Monoclinic Ba3AgAu3In2 from first principles

Ba3AgAu3In2 was built from Ba3Au4In2 (C2/m) by replacing 25% of the Au by Ag in an ordered pattern.

Structure relaxed by r2SCAN in the program VASP. Relaxed separately: PBEsol (VASP) and the machine-learned potential PET-MAD-S 1.6.

Computing times, on virtual CPUs of a shared Intel Xeon server
Method | k-points | One run
r2SCAN (VASP) | 7×7×4 | not given
r2SCAN (GPAW) | 7×7×4 | 10 min on 8 CPUs
PBEsol (VASP) | 7×7×4 | not given
PET-MAD-S 1.6 | n/a | under 1 s on 1 CPU
One run is the wall time to compute the 9-atom cell from scratch, at fixed geometry with those k-points, plus any analysis of its bands, orbitals and charges, which differs between methods.

The density of states is a broadened average over interpolated bands, and can be 20% or more from the value at the Fermi level itself.

Formation energy (eV/atom): r2SCAN gives −0.637, PBEsol gives −0.548, PET-MAD-S 1.6 gives −0.663
Volume per atom (Å³): r2SCAN gives 29.62, PBEsol gives 28.15, PET-MAD-S 1.6 gives 29.49
Bulk modulus (GPa): PET-MAD-S 1.6 gives 42
Density of states within 0.4 eV of E_F (states/eV per atom): r2SCAN gives 0.62, PBEsol gives 0.64

It has no band gap in r2SCAN.

At 0 K, PET-MAD-S 1.6 finds no imaginary vibration in a supercell of 36 atoms.

data_Ba3AgAu3In2
_symmetry_space_group_name_H-M 'Cm'
_symmetry_Int_Tables_number 8
_cell_length_a 12.253
_cell_length_b 4.891
_cell_length_c 9.599
_cell_angle_alpha 90
_cell_angle_beta 112.06
_cell_angle_gamma 90
loop_
_atom_site_label
_atom_site_fract_x
_atom_site_fract_y
_atom_site_fract_z
In1 0.6676 0 0.3376
In2 0.332 0 0.6628
Ba1 0 0 0.0051
Ba2 0.6336 0 0.6968
Ba3 0.3683 0 0.3012
Ag1 0.9023 0 0.5763
Au1 0.0972 0 0.4213
Au2 0.7221 0 0.069
Au3 0.2769 0 0.9299